Relaxed structures: GaAlO3

In GaAlO3, one Ga atom in 8 was replaced by Co or Hg. All runs used one cell of 40 atoms, in which the atoms and the lattice relaxed.

Co substituting for Ga in GaAlO3 (R-3), 1 in 8, spin-polarized, relaxed in PBEsol:
{"group": "R3", "cell": {"a": 9.768, "c": 13.262}, "sites": [["Al", "3a", 0, 0, 0.1508], ["Al", "3a", 0, 0, 0.8485], ["Al", "9b", 0.0005, 0.4997, 0.8489], ["Al", "9b", 0.1667, 0.833, 0.4842], ["Co", "3a", 0, 0, 0.6406], ["Ga", "3a", 0, 0, 0.359], ["Ga", "9b", 0.0003, 0.5005, 0.6411], ["Ga", "9b", 0.001, 0.4997, 0.3588], ["O", "9b", 0.005, 0.8503, 0.2472], ["O", "9b", 0.0052, 0.3505, 0.2476], ["O", "9b", 0.0113, 0.8278, 0.5798], ["O", "9b", 0.0165, 0.6781, 0.0856], ["O", "9b", 0.017, 0.1786, 0.0862], ["O", "9b", 0.1553, 0.0046, 0.7541], ["O", "9b", 0.1614, 0.4829, 0.0861], ["O", "9b", 0.1719, 0.6839, 0.5808]]}
